Relaxed structures: Ge2Si3C3Sn2

In Ge2Si3C3Sn2, every Ge atom was replaced by Ti, Hf or Pb. Each began in the structure of Ge2Si3C3Sn2, and the atoms and the lattice relaxed within its symmetry.

Hf2Si3C3Sn2 (R3m), held on the lattice of Ge2Si3C3Sn2, relaxed in LDA:
{"group": "R3m", "cell": {"a": 3.224, "c": 52.259}, "sites": [["C", "3a", 0, 0, 0.0065], ["C", "3a", 0, 0, 0.385], ["C", "3a", 0, 0, 0.6157], ["Hf", "3a", 0, 0, 0.1235], ["Hf", "3a", 0, 0, 0.8874], ["Si", "3a", 0, 0, 0.0409], ["Si", "3a", 0, 0, 0.42], ["Si", "3a", 0, 0, 0.9381], ["Sn", "3a", 0, 0, 0.1762], ["Sn", "3a", 0, 0, 0.6567]]}
